Relaxed structures: MgZnO2

Biaxial strain was applied to MgZnO2 in the (100) plane. Positive strain is tensile. Indices refer to the conventional cell of the ordered crystal (P-4m2). On the cubic axes of the simpler crystal in which Mg and Zn aren't told apart, (100) is of the type {110}. The atoms and the rest of the lattice relaxed, so that the only stress is the imposed one.

MgZnO2 (P-4m2), -1.2% biaxial strain in the (100) plane, relaxed in PBE (VASP):
{"group": "Pmm2", "cell": {"a": 3.245, "b": 3.318, "c": 4.496}, "sites": [["Mg", "1a", 0, 0, 0.0022], ["O", "1b", 0, 0.5, 0.2424], ["O", "1c", 0.5, 0, 0.7527], ["Zn", "1d", 0.5, 0.5, 0.5027]]}

MgZnO2 (P-4m2), +1.2% biaxial strain in the (100) plane, relaxed in PBE (VASP):
{"group": "Pmm2", "cell": {"a": 3.253, "b": 3.324, "c": 4.605}, "sites": [["Mg", "1a", 0, 0, 0.0019], ["O", "1b", 0, 0.5, 0.243], ["O", "1c", 0.5, 0, 0.7529], ["Zn", "1d", 0.5, 0.5, 0.5023]]}

MgZnO2 (P-4m2), +2.4% biaxial strain in the (100) plane, relaxed in PBE (VASP):
{"group": "Pmm2", "cell": {"a": 3.226, "b": 3.363, "c": 4.66}, "sites": [["Mg", "1a", 0, 0, 0.0034], ["O", "1b", 0, 0.5, 0.2414], ["O", "1c", 0.5, 0, 0.751], ["Zn", "1d", 0.5, 0.5, 0.5042]]}

MgZnO2 (P-4m2), +2.4% biaxial strain in the (100) plane, other dimensions held, relaxed in PBE (VASP):
{"group": "Pmm2", "cell": {"a": 3.284, "b": 3.363, "c": 4.66}, "sites": [["Mg", "1a", 0, 0, 0.0019], ["O", "1b", 0, 0.5, 0.2433], ["O", "1c", 0.5, 0, 0.7527], ["Zn", "1d", 0.5, 0.5, 0.5022]]}
